Relaxed structures: Hg3Zn3S4Se2

In Hg3Zn3S4Se2, one S atom in 8 (site 1 of 4) was replaced by As, Sb or Te. All runs used one cell of 24 atoms, in which the atoms and the lattice relaxed.

Hg3Zn3S4Se2 (Pmm2), relaxed in r2SCAN:
{"group": "Pmm2", "cell": {"a": 4.014, "b": 4.032, "c": 17.515}, "sites": [["Hg", "1a", 0, 0, 0.9882], ["Hg", "1d", 0.5, 0.5, 0.1844], ["Hg", "1d", 0.5, 0.5, 0.506], ["S", "1b", 0, 0.5, 0.4157], ["S", "1b", 0, 0.5, 0.738], ["S", "1c", 0.5, 0, 0.2744], ["S", "1c", 0.5, 0, 0.5958], ["Se", "1b", 0, 0.5, 0.086], ["Se", "1c", 0.5, 0, 0.8895], ["Zn", "1a", 0, 0, 0.3453], ["Zn", "1a", 0, 0, 0.6665], ["Zn", "1d", 0.5, 0.5, 0.8102]]}

Hg3Zn3S4Se2 (Pmm2), relaxed in PBEsol:
{"group": "Pmm2", "cell": {"a": 3.989, "b": 4.008, "c": 17.351}, "sites": [["Hg", "1a", 0, 0, 0.9886], ["Hg", "1d", 0.5, 0.5, 0.1846], ["Hg", "1d", 0.5, 0.5, 0.5059], ["S", "1b", 0, 0.5, 0.4159], ["S", "1b", 0, 0.5, 0.7379], ["S", "1c", 0.5, 0, 0.2741], ["S", "1c", 0.5, 0, 0.5952], ["Se", "1b", 0, 0.5, 0.0862], ["Se", "1c", 0.5, 0, 0.89], ["Zn", "1a", 0, 0, 0.3453], ["Zn", "1a", 0, 0, 0.6662], ["Zn", "1d", 0.5, 0.5, 0.8102]]}

Hg3Zn3S4Se2 (Pmm2), relaxed in HSE06:
{"group": "Pmm2", "cell": {"a": 4.04, "b": 4.055, "c": 17.464}, "sites": [["Hg", "1a", 0, 0, 0.9893], ["Hg", "1d", 0.5, 0.5, 0.1836], ["Hg", "1d", 0.5, 0.5, 0.5054], ["S", "1b", 0, 0.5, 0.4161], ["S", "1b", 0, 0.5, 0.7385], ["S", "1c", 0.5, 0, 0.2727], ["S", "1c", 0.5, 0, 0.5943], ["Se", "1b", 0, 0.5, 0.0862], ["Se", "1c", 0.5, 0, 0.8918], ["Zn", "1a", 0, 0, 0.3446], ["Zn", "1a", 0, 0, 0.6661], ["Zn", "1d", 0.5, 0.5, 0.8114]]}

Hg3Zn3S4Se2 (Pmm2), relaxed in HISS:
{"group": "Pmm2", "cell": {"a": 4.012, "b": 4.027, "c": 17.347}, "sites": [["Hg", "1a", 0, 0, 0.9894], ["Hg", "1d", 0.5, 0.5, 0.1836], ["Hg", "1d", 0.5, 0.5, 0.5054], ["S", "1b", 0, 0.5, 0.4161], ["S", "1b", 0, 0.5, 0.7386], ["S", "1c", 0.5, 0, 0.2725], ["S", "1c", 0.5, 0, 0.5942], ["Se", "1b", 0, 0.5, 0.0862], ["Se", "1c", 0.5, 0, 0.8919], ["Zn", "1a", 0, 0, 0.3446], ["Zn", "1a", 0, 0, 0.6661], ["Zn", "1d", 0.5, 0.5, 0.8115]]}

As substituting for S (site 1 of 4) in Hg3Zn3S4Se2 (Pmm2), 1 in 8, relaxed in r2SCAN:
24
Lattice="-4.0493 4.0051 0 4.0493 4.0051 0 0 -4.0051 -17.6469" pbc="T T T"
Hg -3.992 0 -17.469
Hg -0.058 0 -17.469
Se 0 -2.003 -15.751
Se 0 2.003 -15.751
Zn -2.025 2.04 -14.311
Zn 2.025 1.965 -14.311
As -2.025 0 -13.038
S 2.025 0 -13.026
Zn 0.015 0 -11.748
Zn -0.015 4.005 -11.748
S 0 -2.003 -10.453
S 0 2.003 -10.453
Hg -2.025 1.974 -8.913
Hg 2.025 2.031 -8.913
S -2.025 4.005 -7.323
S 2.025 4.005 -7.278
Zn 0.018 0 -6.09
Zn -0.018 4.005 -6.09
S 0 2.003 -4.828
S 0 6.008 -4.828
Hg -2.025 1.953 -3.276
Hg 2.025 2.052 -3.276
Se -2.025 4.005 -1.577
Se 2.025 4.005 -1.487

As substituting for S (site 1 of 4) in Hg3Zn3S4Se2 (Pmm2), 1 in 8, relaxed in PBEsol:
24
Lattice="-4.0238 3.9799 0 4.0238 3.9799 0 0 -3.9799 -17.4858" pbc="T T T"
Hg -3.971 0 -17.315
Hg -0.053 0 -17.315
Se 0 -1.99 -15.613
Se 0 1.99 -15.613
Zn 2.012 1.948 -14.184
Zn -2.012 2.032 -14.184
As -2.012 0 -12.917
S 2.012 0 -12.904
Zn 0.02 0 -11.633
Zn -0.02 3.98 -11.633
S 0 -1.99 -10.351
S 0 1.99 -10.351
Hg -2.012 1.962 -8.828
Hg 2.012 2.018 -8.828
S -2.012 3.98 -7.262
S 2.012 3.98 -7.216
Zn 0.018 0 -6.034
Zn -0.018 3.98 -6.034
S 0 1.99 -4.78
S 0 5.97 -4.78
Hg -2.012 1.945 -3.249
Hg 2.012 2.034 -3.249
Se -2.012 3.98 -1.564
Se 2.012 3.98 -1.477

As substituting for S (site 1 of 4) in Hg3Zn3S4Se2 (Pmm2), 1 in 8, relaxed in HSE06:
24
Lattice="-4.0724 4.034 0 4.0724 4.034 0 0 -4.034 -17.5992" pbc="T T T"
Hg -0.035 0 -17.446
Hg 0.035 4.034 -17.446
Se 0 -2.017 -15.752
Se 0 2.017 -15.752
Zn 2.036 1.978 -14.299
Zn -2.036 2.056 -14.299
As -2.036 0 -13.014
S 2.036 0 -13.002
Zn 0.018 0 -11.699
Zn -0.018 4.034 -11.699
S 0 -2.017 -10.396
S 0 2.017 -10.396
Hg -2.036 1.995 -8.874
Hg 2.036 2.039 -8.874
S -2.036 4.034 -7.303
S 2.036 4.034 -7.269
Zn 0.013 0 -6.061
Zn -0.013 4.034 -6.061
S 0 2.017 -4.785
S 0 6.051 -4.785
Hg -2.036 1.99 -3.256
Hg 2.036 2.044 -3.256
Se -2.036 4.034 -1.561
Se 2.036 4.034 -1.507

Sb substituting for S (site 1 of 4) in Hg3Zn3S4Se2 (Pmm2), 1 in 8, spin-polarized, relaxed in r2SCAN:
24
Lattice="-4.0743 4.0447 0 4.0743 4.0447 0 0 -4.0447 -17.7325" pbc="T T T"
Hg -3.952 0 -17.63
Hg -0.122 0 -17.63
Se 0 -2.022 -15.91
Se 0 2.022 -15.91
Zn 2.037 1.873 -14.504
Zn -2.037 2.172 -14.504
Sb -2.037 0 -13.119
S 2.037 0 -13.084
Zn 0.11 0 -11.688
Zn -0.11 4.045 -11.688
S 0 -2.022 -10.425
S 0 2.022 -10.425
Hg -2.037 1.961 -8.873
Hg 2.037 2.083 -8.873
S -2.037 4.045 -7.341
S 2.037 4.045 -7.245
Zn 0.039 0 -6.087
Zn -0.039 4.045 -6.087
S 0 2.022 -4.852
S 0 6.067 -4.852
Hg -2.037 1.917 -3.306
Hg 2.037 2.127 -3.306
Se -2.037 4.045 -1.687
Se 2.037 4.045 -1.497

Sb substituting for S (site 1 of 4) in Hg3Zn3S4Se2 (Pmm2), 1 in 8, spin-polarized, relaxed in PBEsol:
24
Lattice="-4.0466 4.0173 0 4.0466 4.0173 0 0 -4.0173 -17.5756" pbc="T T T"
Hg -3.938 0 -17.476
Hg -0.109 0 -17.476
Se 0 -2.009 -15.773
Se 0 2.009 -15.773
Zn 2.023 1.856 -14.377
Zn -2.023 2.161 -14.377
Sb -2.023 0 -13.004
S 2.023 0 -12.964
Zn 0.112 0 -11.578
Zn -0.112 4.017 -11.578
S 0 -2.009 -10.327
S 0 2.009 -10.327
Hg -2.023 1.951 -8.794
Hg 2.023 2.066 -8.794
S -2.023 4.017 -7.282
S 2.023 4.017 -7.187
Zn 0.036 0 -6.034
Zn -0.036 4.017 -6.034
S 0 2.009 -4.805
S 0 6.026 -4.805
Hg -2.023 1.917 -3.279
Hg 2.023 2.1 -3.279
Se -2.023 4.017 -1.668
Se 2.023 4.017 -1.49

Sb substituting for S (site 1 of 4) in Hg3Zn3S4Se2 (Pmm2), 1 in 8, spin-polarized, relaxed in HSE06:
24
Lattice="-4.0955 4.073 0 4.0955 4.073 0 0 -4.073 -17.6913" pbc="T T T"
Hg -4.016 0 -17.609
Hg -0.08 0 -17.609
Se 0 -2.037 -15.91
Se 0 2.037 -15.91
Zn 2.048 1.885 -14.495
Zn -2.048 2.188 -14.495
Sb -2.048 0 -13.097
S 2.048 0 -13.062
Zn 0.115 0 -11.647
Zn -0.115 4.073 -11.647
S 0 -2.037 -10.375
S 0 2.037 -10.375
Hg -2.048 1.987 -8.84
Hg 2.048 2.086 -8.84
S -2.048 4.073 -7.323
S 2.048 4.073 -7.246
Zn 0.03 0 -6.061
Zn -0.03 4.073 -6.061
S 0 2.037 -4.814
S 0 6.11 -4.814
Hg -2.048 1.974 -3.286
Hg 2.048 2.099 -3.286
Se -2.048 4.073 -1.655
Se 2.048 4.073 -1.531

Sb substituting for S (site 1 of 4) in Hg3Zn3S4Se2 (Pmm2), 1 in 8, spin-polarized, relaxed in HISS (doubtful: this method may have relaxed the cell to another structure than the given one):
24
Lattice="-4.1322 4.0963 0 4.1322 4.0963 0 0 -4.0963 -17.1341" pbc="T T T"
Hg -4.063 0 -17.041
Hg -0.069 0 -17.041
Se 0 -2.048 -15.368
Se 0 2.048 -15.368
Zn 2.066 1.864 -14.004
Zn -2.066 2.233 -14.004
Sb -2.066 0 -12.66
S 2.066 0 -12.633
Zn 0.145 0 -11.319
Zn -0.145 4.096 -11.319
S 0 -2.048 -10.072
S 0 2.048 -10.072
Hg -2.066 2.003 -8.582
Hg 2.066 2.094 -8.582
S -2.066 4.096 -7.103
S 2.066 4.096 -7.036
Zn 0.028 0 -5.883
Zn -0.028 4.096 -5.883
S 0 2.048 -4.669
S 0 6.144 -4.669
Hg -2.066 1.992 -3.187
Hg 2.066 2.104 -3.187
Se -2.066 4.096 -1.585
Se 2.066 4.096 -1.477

Te substituting for S (site 1 of 4) in Hg3Zn3S4Se2 (Pmm2), 1 in 8, relaxed in r2SCAN:
24
Lattice="-4.0812 4.0651 0 4.0812 4.0651 0 0 -4.0651 -17.6295" pbc="T T T"
Hg -3.956 0 -17.527
Hg -0.125 0 -17.527
Se 0 -2.033 -15.82
Se 0 2.033 -15.82
Zn 2.041 1.869 -14.444
Zn -2.041 2.196 -14.444
Te -2.041 0 -13.034
S 2.041 0 -13.002
Zn 0.132 0 -11.597
Zn -0.132 4.065 -11.597
S 0 -2.033 -10.367
S 0 2.033 -10.367
Hg -2.041 1.973 -8.814
Hg 2.041 2.092 -8.814
S -2.041 4.065 -7.303
S 2.041 4.065 -7.214
Zn 0.038 0 -6.049
Zn -0.038 4.065 -6.049
S 0 2.033 -4.832
S 0 6.098 -4.832
Hg -2.041 1.926 -3.281
Hg 2.041 2.139 -3.281
Se -2.041 4.065 -1.68
Se 2.041 4.065 -1.492

Te substituting for S (site 1 of 4) in Hg3Zn3S4Se2 (Pmm2), 1 in 8, relaxed in PBEsol:
24
Lattice="-4.0557 4.0392 0 4.0557 4.0392 0 0 -4.0392 -17.4647" pbc="T T T"
Hg -3.947 0 -17.367
Hg -0.109 0 -17.367
Se 0 -2.02 -15.676
Se 0 2.02 -15.676
Zn 2.028 1.855 -14.309
Zn -2.028 2.185 -14.309
Te -2.028 0 -12.911
S 2.028 0 -12.877
Zn 0.132 0 -11.482
Zn -0.132 4.039 -11.482
S 0 -2.02 -10.263
S 0 2.02 -10.263
Hg -2.028 1.965 -8.731
Hg 2.028 2.074 -8.731
S -2.028 4.039 -7.239
S 2.028 4.039 -7.152
Zn 0.035 0 -5.993
Zn -0.035 4.039 -5.993
S 0 2.02 -4.782
S 0 6.059 -4.782
Hg -2.028 1.928 -3.254
Hg 2.028 2.111 -3.254
Se -2.028 4.039 -1.659
Se 2.028 4.039 -1.488

Te substituting for S (site 1 of 4) in Hg3Zn3S4Se2 (Pmm2), 1 in 8, relaxed in HSE06:
24
Lattice="-4.1024 4.0891 0 4.1024 4.0891 0 0 -4.0891 -17.5914" pbc="T T T"
Hg -4.022 0 -17.506
Hg -0.08 0 -17.506
Se 0 -2.045 -15.821
Se 0 2.045 -15.821
Zn 2.051 1.888 -14.431
Zn -2.051 2.201 -14.431
Te -2.051 0 -13.01
S 2.051 0 -12.984
Zn 0.13 0 -11.566
Zn -0.13 4.089 -11.566
S 0 -2.045 -10.321
S 0 2.045 -10.321
Hg -2.051 1.997 -8.787
Hg 2.051 2.092 -8.787
S -2.051 4.089 -7.287
S 2.051 4.089 -7.217
Zn 0.029 0 -6.026
Zn -0.029 4.089 -6.026
S 0 2.045 -4.793
S 0 6.134 -4.793
Hg -2.051 1.981 -3.261
Hg 2.051 2.108 -3.261
Se -2.051 4.089 -1.643
Se 2.051 4.089 -1.526

Te substituting for S (site 1 of 4) in Hg3Zn3S4Se2 (Pmm2), 1 in 8, relaxed in HISS:
24
Lattice="-4.074 4.061 0 4.074 4.061 0 0 -4.061 -17.4772" pbc="T T T"
Hg -3.999 0 -17.393
Hg -0.075 0 -17.393
Se 0 -2.031 -15.721
Se 0 2.031 -15.721
Zn 2.037 1.875 -14.339
Zn -2.037 2.186 -14.339
Te -2.037 0 -12.925
S 2.037 0 -12.901
Zn 0.131 0 -11.49
Zn -0.131 4.061 -11.49
S 0 -2.031 -10.251
S 0 2.031 -10.251
Hg -2.037 1.984 -8.729
Hg 2.037 2.077 -8.729
S -2.037 4.061 -7.238
S 2.037 4.061 -7.171
Zn 0.027 0 -5.986
Zn -0.027 4.061 -5.986
S 0 2.031 -4.76
S 0 6.092 -4.76
Hg -2.037 1.973 -3.24
Hg 2.037 2.088 -3.24
Se -2.037 4.061 -1.63
Se 2.037 4.061 -1.52
